Relaxed structures: CoTa3S6

In CoTa3S6, a fraction x of the Ta atoms was replaced by Nb. Every composition used one cell of 20 atoms with 6 of these sites, and the atoms and the lattice relaxed.

CoTa3S6 (P6322), relaxed in PBEsol (VASP):
{"group": "P6_322", "cell": {"a": 5.67, "c": 11.49}, "sites": [["Co", "2c", "1/3", "2/3", 0.25], ["S", "12i", 0.0016, 0.3336, 0.1371], ["Ta", "2a", 0, 0, 0], ["Ta", "4f", "1/3", "2/3", 0.5038]]}

CoNb3S6 (P6322), relaxed in PBEsol (VASP):
{"group": "P6_322", "cell": {"a": 5.683, "c": 11.423}, "sites": [["Co", "2c", "1/3", "2/3", 0.25], ["Nb", "2a", 0, 0, 0], ["Nb", "4f", "1/3", "2/3", 0.5039], ["S", "12i", 0.003, 0.3347, 0.1374]]}
